Relaxed structures: Ti5CuSb3

In Ti5CuSb3, one Sb atom in 12 was replaced by Ge, As or Pb. All runs used one cell of 36 atoms, in which the atoms and the lattice relaxed.

Ti5CuSb3 (P63/mcm), relaxed in r2SCAN:
{"group": "P6_3/mcm", "cell": {"a": 8.145, "c": 5.477}, "sites": [["Cu", "2b", 0, 0, 0], ["Sb", "6g", 0, 0.3832, 0.75], ["Ti", "4d", "1/3", "2/3", 0], ["Ti", "6g", 0, 0.2668, 0.25]]}

Ti5CuSb3 (P63/mcm), relaxed in PBEsol:
{"group": "P6_3/mcm", "cell": {"a": 8.077, "c": 5.43}, "sites": [["Cu", "2b", 0, 0, 0], ["Sb", "6g", 0, 0.3829, 0.75], ["Ti", "4d", "1/3", "2/3", 0], ["Ti", "6g", 0, 0.2679, 0.25]]}

Ti5CuSb3 (P63/mcm), relaxed in HSE06:
{"group": "P6_3/mcm", "cell": {"a": 8.11, "c": 5.452}, "sites": [["Cu", "2b", 0, 0, 0], ["Sb", "6g", 0, 0.3823, 0.75], ["Ti", "4d", "1/3", "2/3", 0], ["Ti", "6g", 0, 0.2693, 0.25]]}

Ge substituting for Sb in Ti5CuSb3 (P63/mcm), 1 in 12, relaxed in r2SCAN:
{"group": "Amm2", "cell": {"a": 10.923, "b": 14.072, "c": 8.108}, "sites": [["Cu", "4c", 0.1259, 0, 0.9991], ["Cu", "4c", 0.3763, 0, 0.0049], ["Ge", "2b", 0.5, 0, 0.6106], ["Sb", "2a", 0, 0, 0.6198], ["Sb", "4c", 0.2508, 0, 0.3848], ["Sb", "4d", 0, 0.1917, 0.193], ["Sb", "4e", 0.5, 0.1907, 0.1867], ["Sb", "8f", 0.2508, 0.1916, 0.8093], ["Ti", "2a", 0, 0, 0.2679], ["Ti", "2b", 0.5, 0, 0.2752], ["Ti", "4c", 0.258, 0, 0.7329], ["Ti", "4d", 0, 0.1338, 0.8678], ["Ti", "4e", 0.5, 0.127, 0.8524], ["Ti", "8f", 0.1253, 0.1664, 0.5012], ["Ti", "8f", 0.2495, 0.1335, 0.1346], ["Ti", "8f", 0.3767, 0.1639, 0.5007]]}

Ge substituting for Sb in Ti5CuSb3 (P63/mcm), 1 in 12, relaxed in PBEsol:
{"group": "Amm2", "cell": {"a": 10.829, "b": 13.954, "c": 8.041}, "sites": [["Cu", "4c", 0.1258, 0, 0.9988], ["Cu", "4c", 0.3764, 0, 0.0049], ["Ge", "2b", 0.5, 0, 0.6114], ["Sb", "2a", 0, 0, 0.62], ["Sb", "4c", 0.2507, 0, 0.3846], ["Sb", "4d", 0, 0.1915, 0.1928], ["Sb", "4e", 0.5, 0.1905, 0.1866], ["Sb", "8f", 0.2508, 0.1915, 0.8093], ["Ti", "2a", 0, 0, 0.2689], ["Ti", "2b", 0.5, 0, 0.2764], ["Ti", "4c", 0.2577, 0, 0.7318], ["Ti", "4d", 0, 0.1344, 0.8673], ["Ti", "4e", 0.5, 0.1279, 0.8523], ["Ti", "8f", 0.1253, 0.1664, 0.5011], ["Ti", "8f", 0.2494, 0.134, 0.1351], ["Ti", "8f", 0.3768, 0.1639, 0.5007]]}

Ge substituting for Sb in Ti5CuSb3 (P63/mcm), 1 in 12, relaxed in HSE06:
{"group": "Amm2", "cell": {"a": 10.873, "b": 14.012, "c": 8.073}, "sites": [["Cu", "4c", 0.1253, 0, 0.9992], ["Cu", "4c", 0.3749, 0, 0.0051], ["Ge", "2b", 0.5, 0, 0.6108], ["Sb", "2a", 0, 0, 0.6214], ["Sb", "4c", 0.2506, 0, 0.3838], ["Sb", "4d", 0, 0.1911, 0.1926], ["Sb", "4e", 0.5, 0.1904, 0.1864], ["Sb", "8f", 0.2507, 0.191, 0.8098], ["Ti", "2a", 0, 0, 0.2706], ["Ti", "2b", 0.5, 0, 0.2766], ["Ti", "4c", 0.2591, 0, 0.7304], ["Ti", "4d", 0, 0.1351, 0.8668], ["Ti", "4e", 0.5, 0.1279, 0.8514], ["Ti", "8f", 0.1252, 0.1664, 0.5014], ["Ti", "8f", 0.2497, 0.1349, 0.1359], ["Ti", "8f", 0.3765, 0.1641, 0.5003]]}

As substituting for Sb in Ti5CuSb3 (P63/mcm), 1 in 12, relaxed in r2SCAN:
{"group": "Amm2", "cell": {"a": 10.92, "b": 14.061, "c": 8.105}, "sites": [["As", "2b", 0.5, 0, 0.6113], ["Cu", "4c", 0.1271, 0, 0.998], ["Cu", "4c", 0.3764, 0, 0.0071], ["Sb", "2a", 0, 0, 0.6199], ["Sb", "4c", 0.2489, 0, 0.383], ["Sb", "4d", 0, 0.1918, 0.1931], ["Sb", "4e", 0.5, 0.1909, 0.1869], ["Sb", "8f", 0.2507, 0.1916, 0.8093], ["Ti", "2a", 0, 0, 0.2668], ["Ti", "2b", 0.5, 0, 0.2774], ["Ti", "4c", 0.26, 0, 0.7316], ["Ti", "4d", 0, 0.1336, 0.8682], ["Ti", "4e", 0.5, 0.1267, 0.8528], ["Ti", "8f", 0.1255, 0.1665, 0.5014], ["Ti", "8f", 0.2496, 0.1339, 0.1341], ["Ti", "8f", 0.3767, 0.1632, 0.5009]]}

As substituting for Sb in Ti5CuSb3 (P63/mcm), 1 in 12, relaxed in PBEsol:
{"group": "Amm2", "cell": {"a": 10.826, "b": 13.943, "c": 8.038}, "sites": [["As", "2b", 0.5, 0, 0.6114], ["Cu", "4c", 0.1272, 0, 0.9977], ["Cu", "4c", 0.3766, 0, 0.0072], ["Sb", "2a", 0, 0, 0.62], ["Sb", "4c", 0.249, 0, 0.3829], ["Sb", "4d", 0, 0.1917, 0.193], ["Sb", "4e", 0.5, 0.1906, 0.1866], ["Sb", "8f", 0.2507, 0.1915, 0.8095], ["Ti", "2a", 0, 0, 0.2677], ["Ti", "2b", 0.5, 0, 0.2789], ["Ti", "4c", 0.2601, 0, 0.7306], ["Ti", "4d", 0, 0.1342, 0.8678], ["Ti", "4e", 0.5, 0.1274, 0.852], ["Ti", "8f", 0.1255, 0.1665, 0.5013], ["Ti", "8f", 0.2495, 0.1344, 0.1348], ["Ti", "8f", 0.3767, 0.1631, 0.501]]}

As substituting for Sb in Ti5CuSb3 (P63/mcm), 1 in 12, relaxed in HSE06:
{"group": "Amm2", "cell": {"a": 10.871, "b": 14.0, "c": 8.069}, "sites": [["As", "2b", 0.5, 0, 0.6108], ["Cu", "4c", 0.1257, 0, 0.998], ["Cu", "4c", 0.375, 0, 0.0072], ["Sb", "2a", 0, 0, 0.6219], ["Sb", "4c", 0.249, 0, 0.3823], ["Sb", "4d", 0, 0.1912, 0.1928], ["Sb", "4e", 0.5, 0.1905, 0.1864], ["Sb", "8f", 0.2507, 0.1912, 0.8099], ["Ti", "2a", 0, 0, 0.2699], ["Ti", "2b", 0.5, 0, 0.2787], ["Ti", "4c", 0.2618, 0, 0.7293], ["Ti", "4d", 0, 0.1353, 0.8669], ["Ti", "4e", 0.5, 0.1275, 0.8512], ["Ti", "8f", 0.1253, 0.1665, 0.5016], ["Ti", "8f", 0.2497, 0.135, 0.1354], ["Ti", "8f", 0.3765, 0.1634, 0.5007]]}

Pb substituting for Sb in Ti5CuSb3 (P63/mcm), 1 in 12, relaxed in r2SCAN:
{"group": "Amm2", "cell": {"a": 10.97, "b": 14.131, "c": 8.16}, "sites": [["Cu", "4c", 0.1242, 0, 0.0017], ["Cu", "4c", 0.3744, 0, 0.9964], ["Pb", "2b", 0.5, 0, 0.6207], ["Sb", "2a", 0, 0, 0.6147], ["Sb", "4c", 0.2516, 0, 0.384], ["Sb", "4d", 0, 0.1916, 0.191], ["Sb", "4e", 0.5, 0.1917, 0.1934], ["Sb", "8f", 0.2501, 0.1911, 0.8079], ["Ti", "2a", 0, 0, 0.2674], ["Ti", "2b", 0.5, 0, 0.2629], ["Ti", "4c", 0.2443, 0, 0.7341], ["Ti", "4d", 0, 0.133, 0.8658], ["Ti", "4e", 0.5, 0.1356, 0.8708], ["Ti", "8f", 0.1249, 0.1669, 0.4992], ["Ti", "8f", 0.2501, 0.1335, 0.1336], ["Ti", "8f", 0.3743, 0.1687, 0.4993]]}

Pb substituting for Sb in Ti5CuSb3 (P63/mcm), 1 in 12, relaxed in PBEsol:
{"group": "Amm2", "cell": {"a": 10.877, "b": 14.013, "c": 8.092}, "sites": [["Cu", "4c", 0.1241, 0, 0.0017], ["Cu", "4c", 0.3745, 0, 0.9962], ["Pb", "2b", 0.5, 0, 0.6212], ["Sb", "2a", 0, 0, 0.6153], ["Sb", "4c", 0.2515, 0, 0.3836], ["Sb", "4d", 0, 0.1914, 0.1908], ["Sb", "4e", 0.5, 0.1916, 0.1934], ["Sb", "8f", 0.25, 0.1911, 0.8079], ["Ti", "2a", 0, 0, 0.2687], ["Ti", "2b", 0.5, 0, 0.2641], ["Ti", "4c", 0.2444, 0, 0.7328], ["Ti", "4d", 0, 0.1337, 0.8652], ["Ti", "4e", 0.5, 0.1364, 0.8706], ["Ti", "8f", 0.1248, 0.1669, 0.4993], ["Ti", "8f", 0.2502, 0.134, 0.1339], ["Ti", "8f", 0.3743, 0.1687, 0.4994]]}

Pb substituting for Sb in Ti5CuSb3 (P63/mcm), 1 in 12, relaxed in HSE06:
{"group": "Amm2", "cell": {"a": 10.922, "b": 14.07, "c": 8.124}, "sites": [["Cu", "4c", 0.1248, 0, 0.002], ["Cu", "4c", 0.3755, 0, 0.9962], ["Pb", "2b", 0.5, 0, 0.6228], ["Sb", "2a", 0, 0, 0.6152], ["Sb", "4c", 0.2515, 0, 0.3834], ["Sb", "4d", 0, 0.1911, 0.1901], ["Sb", "4e", 0.5, 0.1911, 0.193], ["Sb", "8f", 0.2501, 0.1907, 0.8082], ["Ti", "2a", 0, 0, 0.2697], ["Ti", "2b", 0.5, 0, 0.2662], ["Ti", "4c", 0.2434, 0, 0.732], ["Ti", "4d", 0, 0.1341, 0.8641], ["Ti", "4e", 0.5, 0.1374, 0.8698], ["Ti", "8f", 0.1248, 0.167, 0.499], ["Ti", "8f", 0.2501, 0.1346, 0.1347], ["Ti", "8f", 0.3744, 0.1687, 0.4994]]}
